Relaxed structures: CeGa

Biaxial strain was applied to CeGa in the (001) plane. Positive strain is tensile. The atoms and the rest of the lattice relaxed, so that the only stress is the imposed one.

CeGa (Cmcm), -2% biaxial strain in the (001) plane, spin-polarized, relaxed in PBEsol (GPAW):
{"group": "Cmcm", "cell": {"a": 4.203, "b": 10.807, "c": 4.132}, "sites": [["Ce", "4c", 0, 0.1482, 0.75], ["Ga", "4c", 0, 0.4291, 0.75]]}

CeGa (Cmcm), -1% biaxial strain in the (001) plane, spin-polarized, relaxed in PBEsol (GPAW):
{"group": "Cmcm", "cell": {"a": 4.246, "b": 10.917, "c": 4.101}, "sites": [["Ce", "4c", 0, 0.1475, 0.75], ["Ga", "4c", 0, 0.4289, 0.75]]}

CeGa (Cmcm), +1% biaxial strain in the (001) plane, spin-polarized, relaxed in PBEsol (GPAW):
{"group": "Cmcm", "cell": {"a": 4.332, "b": 11.137, "c": 4.042}, "sites": [["Ce", "4c", 0, 0.1462, 0.75], ["Ga", "4c", 0, 0.4284, 0.75]]}

CeGa (Cmcm), +2% biaxial strain in the (001) plane, spin-polarized, relaxed in PBEsol (GPAW):
{"group": "Cmcm", "cell": {"a": 4.375, "b": 11.248, "c": 4.013}, "sites": [["Ce", "4c", 0, 0.1455, 0.75], ["Ga", "4c", 0, 0.4281, 0.75]]}

CeGa (Cmcm), +2% biaxial strain in the (001) plane, other dimensions held, spin-polarized, relaxed in PBEsol (GPAW):
{"group": "Cmcm", "cell": {"a": 4.375, "b": 11.248, "c": 4.071}, "sites": [["Ce", "4c", 0, 0.1447, 0.75], ["Ga", "4c", 0, 0.4284, 0.75]]}
